Tetragonal W3TiSi8 from first principles

W3TiSi8 was modelled from W3MoSi8 (P4/mmm; itself made from WSi2 by substitution) by replacing Mo by Ti.

Method
r2SCAN: meta-GGA DFT (our DFT code), gave the structure
PBEsol: plane-wave DFT (our DFT code), relaxed for itself

Computing times, on virtual CPUs of a shared AMD EPYC server
Method | k-points | One run
r2SCAN (our DFT code) | 9×9×2 | 30 s on 1 CPU
PBEsol (our DFT code) | 9×9×2 | 27 s on 1 CPU
r2SCAN+SOC (our DFT code) | 9×9×2 | 66 s on 1 CPU
HLE17 (VASP) | 9×9×2 | not given
HSE06 (our DFT code) | 9×9×2 | 33 s on 4 CPUs
PBEsol+DMFT (w2dynamics) | 12×12×2 | not given
One run is the wall time to compute the 12-atom cell from scratch, at fixed geometry with those k-points, plus any analysis of its bands, orbitals and charges, which differs between methods. DMFT's k-points and times are for primitive cells, which can have fewer atoms, and one run covers its bands and all the iterations of its loop.

The resistivity is only the part that phonons cause in a perfect, ordered crystal, by the Boltzmann equation with harmonic phonons and no thermal expansion. In tests, half of 74 compounds measured 1.1 to 2 times r2SCAN's value, or 1.2 to 2.1 times PBEsol's, in part from their defects. A quarter measured more, carbides often several times as much, and a few about a third less than was computed. Spin-orbit coupling is left out, and can matter with W: in tests with Ta, W, Re, Ir and Pt, leaving it out put the resistivity 4 to 36% low. The mean over directions is the inverse of the mean conductivity, and is near a polycrystal's value.

Properties
Property | Method and value
Formation energy (eV/atom) | r2SCAN gives −0.333, PBEsol gives −0.478
Volume per atom (Å³) | r2SCAN gives 13.53, PBEsol gives 13.46
Resistivity from phonons at 300 K (mean over directions), in μΩ cm | r2SCAN gives 20.6, PBEsol gives 19.4
Bulk modulus (GPa) | PBEsol gives 208

It has no band gap in r2SCAN, and the states at the Fermi level are mainly W d, Ti d and Si p. It has none in HSE06 either. Dynamical mean-field theory (PBEsol+DMFT in w2dynamics; U = 3.7 eV and J = 0.57 eV on Ti d) describes the paramagnet at 600 K. Such results depend on U and J. The paramagnet is a Fermi liquid. It has a mass enhancement of 1.1 and no large unscreened d moment.

Stability
At 0 K, r2SCAN finds no imaginary vibration in a supercell of 384 atoms.

Structure
The crystal is tetragonal (P4/mmm). Its primitive cell in JSON:
{"lattice_angstrom": [[3.2027, 0.0, 0.0], [0.0, 3.2027, 0.0], [0.0, 0.0, 15.8274]], "species": ["Si", "Si", "Si", "Si", "Si", "Si", "Si", "Si", "Ti", "W", "W", "W"], "fractional": [[0.0, 0.0, 0.168], [0.0, 0.0, 0.3338], [0.5, 0.5, 0.4179], [0.5, 0.5, 0.5821], [0.0, 0.0, 0.6662], [0.0, 0.0, 0.832], [0.5, 0.5, 0.9143], [0.5, 0.5, 0.0857], [0.0, 0.0, 0.0], [0.5, 0.5, 0.253], [0.0, 0.0, 0.5], [0.5, 0.5, 0.747]]}